Relaxed structures: NbZrCN

Hydrostatic pressure was applied to NbZrCN. The atoms and the lattice relaxed at each pressure.

NbZrCN (P4/mmm), at 4 GPa, relaxed in PBEsol (GPAW):
{"group": "P4/mmm", "cell": {"a": 3.155, "c": 4.512}, "sites": [["C", "1c", 0.5, 0.5, 0], ["N", "1b", 0, 0, 0.5], ["Nb", "1a", 0, 0, 0], ["Zr", "1d", 0.5, 0.5, 0.5]]}

NbZrCN (P4/mmm), at 8 GPa, relaxed in PBEsol (GPAW):
{"group": "P4/mmm", "cell": {"a": 3.142, "c": 4.491}, "sites": [["C", "1c", 0.5, 0.5, 0], ["N", "1b", 0, 0, 0.5], ["Nb", "1a", 0, 0, 0], ["Zr", "1d", 0.5, 0.5, 0.5]]}

NbZrCN (P4/mmm), at 12 GPa, relaxed in PBEsol (GPAW):
{"group": "P4/mmm", "cell": {"a": 3.13, "c": 4.472}, "sites": [["C", "1c", 0.5, 0.5, 0], ["N", "1b", 0, 0, 0.5], ["Nb", "1a", 0, 0, 0], ["Zr", "1d", 0.5, 0.5, 0.5]]}

NbZrCN (P4/mmm), at 16 GPa, relaxed in PBEsol (GPAW):
{"group": "P4/mmm", "cell": {"a": 3.119, "c": 4.453}, "sites": [["C", "1c", 0.5, 0.5, 0], ["N", "1b", 0, 0, 0.5], ["Nb", "1a", 0, 0, 0], ["Zr", "1d", 0.5, 0.5, 0.5]]}
